Zn3Sn3Se4Te2 (C2/m)

This crystal was built from Pb3Sn3Se4Te2 (C2/m; itself made from PbSe by substitution) by replacing Pb by Hg, then replacing Hg by Zn.

r2SCAN: meta-GGA DFT (VASP), gave the structure
HSE06: hybrid DFT (VASP), at the r2SCAN geometry
PBEsol: plane-wave DFT (VASP), relaxed for itself
SevenNet-0: machine-learned potential, relaxed for itself

Computing times, on virtual CPUs of a shared Intel Xeon server
Method | k-points | One run
r2SCAN (VASP) | 6×6×4 | not given
r2SCAN (GPAW) | 6×6×4 | 17 min on 8 CPUs
PBEsol (VASP) | 6×6×4 | not given
rMS-RPBEl (VASP) | 6×6×4 | not given
HSE06 (VASP) | 6×6×4 | not given
SevenNet-0 | n/a | under 1 s on 1 CPU
One run is the wall time to compute the 12-atom cell from scratch, at fixed geometry with those k-points, plus any analysis of its bands, orbitals and charges, which differs between methods. HSE06 (VASP) takes its exact exchange from every second k-point along each axis.

A machine-learned potential finds that this structure, once disturbed, distorts and gains at least 129 meV per atom. HSE06 tends to make a metal's bands too wide and its moments too large, so a GGA is often nearer to measurement. The density of states is a broadened average over interpolated bands, and can be 20% or more from the value at the Fermi level itself.

The crystal is monoclinic (C2/m). Its primitive cell in extended XYZ format, in Å:
12
Lattice="-2.9607 -1.9128 6.1055 2.9607 -1.9128 6.1055 0 8.2952 0.243" pbc="T T T"
Se 0 2.215 2.229
Se 0 2.254 10.225
Se 0 -1.913 6.106
Se 0 2.235 6.227
Sn 0 4.324 8.208
Sn 0 0.146 4.246
Sn 0 4.148 0.122
Te 0 6.342 2.244
Te 0 -1.873 10.211
Zn 0 0.484 8.364
Zn 0 3.985 4.091
Zn 0 0 0

At 0 K, SevenNet-0 finds it unstable, with imaginary vibration at the zone centre (down to 113i cm⁻¹).

Property | r2SCAN | HSE06 | PBEsol | SevenNet-0
Formation energy (eV/atom) | −0.282 | n/a | −0.252 | −0.291
Volume per atom (Å³) | 25.22 | n/a | 24.33 | 25.88
Density of states within 0.4 eV of E_F (states/eV per atom) | 0.22 | 0.17 | 0.25 | n/a

It has no band gap in r2SCAN. It has none in HSE06 either.